Computed properties of PdPtSi (P4/nmm)

PdPtSi was built from PdNiGe (P4/nmm) by replacing Ge by Si, then replacing Ni by Pt.

r2SCAN: meta-GGA DFT (our DFT code), gave the structure
HSE06: hybrid DFT (our DFT code), relaxed for itself
MACE-MPA-0: machine-learned potential, relaxed for itself
N12: plane-wave DFT (VASP), relaxed for itself

Computing times, on virtual CPUs of a shared AMD EPYC server
Method | k-points | One run
r2SCAN (our DFT code) | 11×11×7 | 31 s on 1 CPU
r2SCAN (VASP) | 11×11×7 | not given
N12 (VASP) | 11×11×7 | not given
r2SCAN+rVV10 (our DFT code) | 11×11×7 | 24 s on 1 CPU
HSE06 (our DFT code) | 10×10×7 | 36 s on 8 CPUs
MN12-SX (VASP) | 10×10×6 | not given
MACE-MPA-0 | n/a | under 1 s on 1 CPU
PBEsol+DMFT (w2dynamics) | 12×12×8 | not given
One run is the wall time to compute the 6-atom cell from scratch, at fixed geometry with those k-points, plus any analysis of its bands, orbitals and charges, which differs between methods. MN12-SX (VASP) takes its exact exchange from every second k-point along each axis. DMFT's k-points and times are for primitive cells, which can have fewer atoms, and one run covers its bands and all the iterations of its loop.

HSE06 tends to make a metal's bands too wide and its moments too large, so a GGA is often nearer to measurement. N12 is a nonseparable gradient functional of the Minnesota family, fitted to molecules and solids. The density of states is a broadened average over interpolated bands, and can be 20% or more from the value at the Fermi level itself.

{"space_group": "P4/nmm (No. 129, origin choice 1)", "abc_angstrom": [3.814, 3.814, 6.206], "angles": [90, 90, 90], "sites": [["Pt", "2a", 0, 0, 0], ["Si", "2c", 0, 0.5, 0.2503], ["Pd", "2c", 0.5, 0, 0.3815]]}

At 0 K, MACE-MPA-0 finds it unstable, with imaginary vibration in a supercell of 48 atoms (down to 35i cm⁻¹).

Property | Method and value
Formation energy (eV/atom) | r2SCAN gives −0.663, HSE06 gives −0.824, MACE-MPA-0 gives −0.634, N12 gives −0.737
Volume per atom (Å³) | r2SCAN gives 15.05, HSE06 gives 14.91, MACE-MPA-0 gives 15.31, N12 gives 14.69
Bulk modulus (GPa) | MACE-MPA-0 gives 181
Density of states within 0.4 eV of E_F (states/eV per atom) | r2SCAN gives 0.21, HSE06 gives 0.16, N12 gives 0.22

It has no band gap in r2SCAN. It has none in HSE06 or MN12-SX either. Dynamical mean-field theory (PBEsol+DMFT in w2dynamics; U = 5.1 eV and J = 0.7 eV on Pd d) describes the paramagnet at 600 K. Such results depend on U and J. The paramagnet is a Fermi liquid. It has a mass enhancement of 1.0 and no large unscreened d moment.